Relaxed structures: B2NP

Hydrostatic pressure was applied to B2NP. The atoms and the lattice relaxed at each pressure.

B2NP (C2/m), unstable to distortion according to a learned potential, relaxed in PBE+D3(BJ) (VASP):
{"group": "C2/m", "cell": {"a": 14.28, "b": 2.821, "c": 5.035, "beta": 108.88}, "sites": [["B", "4i", 0.1245, 0, 0.0773], ["B", "4i", 0.1246, 0.5, 0.6617], ["N", "4i", 0.1253, 0, 0.7894], ["P", "4i", 0.1236, 0.5, 0.2909]]}

B2NP (C2/m), unstable to distortion according to a learned potential, relaxed in LDA (CP2K):
{"group": "C2/m", "cell": {"a": 14.338, "b": 2.802, "c": 5.003, "beta": 108.65}, "sites": [["B", "4i", 0.1242, 0, 0.0762], ["B", "4i", 0.1243, 0.5, 0.6606], ["N", "4i", 0.1249, 0, 0.7878], ["P", "4i", 0.1239, 0.5, 0.2901]]}

B2NP (C2/m), at 0.5 GPa, relaxed in PBE+D3(BJ) (VASP):
{"group": "C2/m", "cell": {"a": 14.098, "b": 2.819, "c": 5.031, "beta": 109.25}, "sites": [["B", "4i", 0.1245, 0, 0.078], ["B", "4i", 0.1246, 0.5, 0.6623], ["N", "4i", 0.1254, 0, 0.7901], ["P", "4i", 0.1236, 0.5, 0.2915]]}

B2NP (C2/m), at 0.5 GPa, relaxed in LDA (CP2K):
{"group": "C2/m", "cell": {"a": 14.144, "b": 2.8, "c": 5.0, "beta": 109.09}, "sites": [["B", "4i", 0.1245, 0, 0.0768], ["B", "4i", 0.1246, 0.5, 0.6613], ["N", "4i", 0.1253, 0, 0.7885], ["P", "4i", 0.1239, 0.5, 0.2906]]}

B2NP (C2/m), at 1 GPa, relaxed in PBE+D3(BJ) (VASP):
{"group": "C2/m", "cell": {"a": 13.962, "b": 2.817, "c": 5.027, "beta": 109.56}, "sites": [["B", "4i", 0.1252, 0, 0.0794], ["B", "4i", 0.1252, 0.5, 0.6637], ["N", "4i", 0.1263, 0, 0.7916], ["P", "4i", 0.1227, 0.5, 0.2916]]}

B2NP (C2/m), at 1 GPa, relaxed in LDA (CP2K):
{"group": "C2/m", "cell": {"a": 13.988, "b": 2.798, "c": 4.997, "beta": 109.33}, "sites": [["B", "4i", 0.1248, 0, 0.0771], ["B", "4i", 0.1248, 0.5, 0.6615], ["N", "4i", 0.1257, 0, 0.7888], ["P", "4i", 0.1235, 0.5, 0.2902]]}

B2NP (C2/m), at 1.5 GPa, relaxed in PBE+D3(BJ) (VASP):
{"group": "C2/m", "cell": {"a": 13.809, "b": 2.814, "c": 5.025, "beta": 109.87}, "sites": [["B", "4i", 0.1247, 0.5, 0.6636], ["B", "4i", 0.1248, 0, 0.0793], ["N", "4i", 0.1258, 0, 0.7914], ["P", "4i", 0.1235, 0.5, 0.2926]]}

B2NP (C2/m), at 1.5 GPa, relaxed in LDA (CP2K):
{"group": "C2/m", "cell": {"a": 13.842, "b": 2.796, "c": 4.994, "beta": 109.72}, "sites": [["B", "4i", 0.1249, 0.5, 0.6628], ["B", "4i", 0.125, 0, 0.0783], ["N", "4i", 0.1258, 0, 0.7901], ["P", "4i", 0.1238, 0.5, 0.2916]]}
